Magnetic moments of NdCr2BAs (Cmcm)

The starting structure is that of DyRu2CP (Cmcm), with Dy replaced by Nd, Ru replaced by Cr, P replaced by As, and C replaced by B.

VASP relaxed the atoms and the lattice in PBE, with PBE PAW potentials (B, Cr_pv, As, Nd_3), a 520 eV cutoff, Gaussian smearing of 0.1 eV and 7×7×4 k-points along the computed cell's own vectors. The spins are collinear and spin–orbit coupling is left out, so no moment has an orbital part. An atom's moment is the part within a sphere round it, so the atoms' moments needn't add up to the cell's.

Computing times, on virtual CPUs of a shared Intel Xeon server
Method | k-points | Work | Runs | Total CPU time
PBE (VASP) | 7×7×4 | 1 cell of 10 atoms, relaxed | 7 | 2.9 h
A total includes any relaxation, mostly from another method's geometry, and further runs for band edges, spin states, other properties or references, whose cells and meshes can differ.

The 4f electrons of Nd are frozen in the core, as in Nd³⁺, so no computed moment includes theirs. By Hund's rules the free ion has 3.27 μB, from spin and orbit together, and a crystal's field can lower that. The PBE formation energy is against the pure elements, each relaxed by the same method, and has no fitted corrections. In a test on known compounds, such values lay typically 0.05 eV per atom from measured enthalpies, and over 0.18 in one case of ten. It doesn't show whether the crystal is stable against other compounds.

The crystal is orthorhombic (Cmcm). Its 10-atom cell in fractional coordinates:
a, b, c = 5.696, 5.696, 7.414 Å; α, β, γ = 90°, 90°, 139.47°
B 0 0 0.5
B 0 0 0
Cr 0.8167 0.1833 0.563
Cr 0.1833 0.8167 0.437
Cr 0.1833 0.8167 0.063
Cr 0.8167 0.1833 0.937
As 0.2578 0.7422 0.75
As 0.7422 0.2578 0.25
Nd 0.5369 0.4631 0.75
Nd 0.4631 0.5369 0.25

Spin moments in μB, without the 4f electrons of Nd, in the same order of atoms:
PBE: 0.00 0.00 0.00 0.00 0.00 0.00 0.00 0.00 0.00 0.00

Property | Method and value
Net spin moment of the 10-atom cell, without the 4f electrons of Nd | PBE gives 0.01 μB
Formation energy | PBE gives −0.254 eV/atom
Volume | PBE gives 15.63 Å³ per atom

In PBE the state given has no atom with a moment of 0.1 μB or more, and no gap or one of under 0.1 eV. Its spins started with sizes of 3 μB on Cr. The crystal was first relaxed from a start with parallel spins, and two other patterns of signs were then tried at that geometry. Both ended with much the same moments as the first. An order that wasn't tried may lie lower. The relaxation kept the symmetry of the atoms and their starting spins. Any distortions of under 0.02 Å were then averaged out.